Relaxed structures: In5Ga2As7

One point defect at a time was put into In5Ga2As7: As vacancy (site 2 of 4); Ga-on-In antisite (site 1 of 3). The perfect cell has 28 atoms. Its lattice was held, and the atoms relaxed.

In5Ga2As7 (I-4m2), relaxed in PBEsol:
{"group": "I-4m2", "cell": {"a": 4.218, "c": 41.8}, "sites": [["As", "2b", 0, 0, 0.5], ["As", "4e", 0, 0, 0.0745], ["As", "4e", 0, 0, 0.2128], ["As", "4e", 0, 0, 0.3617], ["Ga", "4f", 0, 0.5, 0.1064], ["In", "2c", 0, 0.5, 0.25], ["In", "4f", 0, 0.5, 0.5371], ["In", "4f", 0, 0.5, 0.6757]]}

A neutral As vacancy (site 2 of 4) in In5Ga2As7 (I-4m2), 28-atom cell, relaxed in r2SCAN:
27
Lattice="4.2265 4.2265 0 4.2265 -4.2265 0 -2.1133 -2.1133 -20.9981" pbc="T T T"
As 2.111 -6.265 -20.925
As 2.111 -2.052 -20.908
In -0.013 -1.973 -19.334
In 4.235 -1.971 -19.335
As 4.319 -4.076 -17.691
As 4.127 0.15 -17.689
Ga 2.11 -3.572 -16.849
Ga 2.109 0.406 -15.96
As 2.111 -1.986 -15.07
In -0.247 -2.404 -13.822
In 4.471 -2.404 -13.824
As -0.046 -0.264 -12.214
As 4.268 -0.264 -12.213
In 2.111 -0.217 -10.658
In 6.338 -0.094 -10.581
As 2.111 1.954 -9.069
As 2.111 -2.235 -8.977
In 4.257 -2.188 -7.441
In 4.191 2.037 -7.441
As -0.005 -0.061 -5.84
As 4.227 -0.062 -5.838
Ga 2.109 -0.035 -4.479
Ga 6.339 -0.02 -4.476
As 2.108 -2.123 -3.101
As 2.113 2.102 -3.112
In 4.227 -2.055 -1.52
In 4.22 2.16 -1.509

A neutral As vacancy (site 2 of 4) in In5Ga2As7 (I-4m2), 28-atom cell, relaxed in PBEsol:
27
Lattice="4.2177 4.2177 0 4.2177 -4.2177 0 -2.1089 -2.1089 -20.9" pbc="T T T"
As 2.106 -6.247 -20.807
As 2.107 -2.051 -20.799
In -0.007 -1.975 -19.223
In 4.22 -1.972 -19.223
As 4.33 -4.071 -17.583
As 4.102 0.146 -17.581
Ga 2.108 -3.541 -16.773
Ga 2.106 0.433 -15.864
As 2.106 -1.955 -14.983
In -0.267 -2.411 -13.782
In 4.477 -2.411 -13.779
As -0.052 -0.277 -12.18
As 4.264 -0.275 -12.179
In 2.106 -0.226 -10.634
In 6.324 -0.084 -10.544
As 2.106 1.945 -9.053
As 2.106 -2.227 -8.941
In 4.256 -2.187 -7.418
In 4.174 2.031 -7.417
As -0.006 -0.064 -5.819
As 4.218 -0.065 -5.818
Ga 2.106 -0.036 -4.459
Ga 6.325 -0.018 -4.454
As 2.102 -2.119 -3.078
As 2.111 2.096 -3.094
In 4.221 -2.052 -1.506
In 4.21 2.16 -1.485

A neutral Ga-on-In antisite (site 1 of 3) in In5Ga2As7 (I-4m2), 28-atom cell, relaxed in r2SCAN:
28
Lattice="4.2265 4.2265 0 4.2265 -4.2265 0 -2.1133 -2.1133 -20.9981" pbc="T T T"
As -2.101 -2.115 -20.965
As 2.101 -2.112 -20.965
In 0 -2.113 -19.364
In 4.227 -2.113 -19.413
As 4.226 -4.203 -17.802
As 4.227 -0.024 -17.802
Ga 2.113 -4.227 -16.446
Ga 2.113 0 -16.446
As 2.025 -2.113 -15.085
As 2.202 2.113 -15.085
Ga 0 -2.113 -13.628
In 4.227 -2.113 -13.609
As 0 -0.104 -12.164
As 4.226 0.104 -12.164
In 2.113 -4.227 -10.583
In 2.113 0 -10.582
As 2.135 -2.114 -9.005
As 6.318 -2.113 -9.005
In 4.227 2.113 -7.451
In 4.227 -2.113 -7.408
As 0.001 -0.01 -5.842
As 4.226 0.01 -5.842
Ga 2.113 0 -4.484
Ga 6.34 0 -4.488
As 2.116 -2.116 -3.129
As 6.337 -2.111 -3.129
In 4.227 -2.113 -1.539
In 4.227 2.113 -1.545

A neutral Ga-on-In antisite (site 1 of 3) in In5Ga2As7 (I-4m2), 28-atom cell, relaxed in PBEsol:
28
Lattice="4.2177 4.2177 0 4.2177 -4.2177 0 -2.1089 -2.1089 -20.9" pbc="T T T"
As -2.095 -2.111 -20.867
As 2.095 -2.107 -20.867
In 0 -2.109 -19.273
In 4.218 -2.109 -19.326
As 4.217 -4.193 -17.721
As 4.218 -0.025 -17.721
Ga 2.109 -4.218 -16.37
Ga 2.109 0 -16.371
As 2.022 -2.109 -15.015
As 2.196 2.109 -15.015
Ga 0 -2.109 -13.564
In 4.218 -2.109 -13.544
As 0 -0.103 -12.104
As 4.218 0.103 -12.104
In 2.109 -4.218 -10.532
In 2.109 0 -10.531
As 2.132 -2.109 -8.963
As 6.304 -2.109 -8.963
In 4.218 -2.109 -7.371
In 4.218 2.109 -7.419
As 0.001 -0.012 -5.816
As 4.217 0.012 -5.816
Ga 2.109 0 -4.463
Ga 6.327 0 -4.467
As 2.112 -2.111 -3.114
As 6.323 -2.106 -3.114
In 4.218 -2.109 -1.531
In 4.218 2.109 -1.539
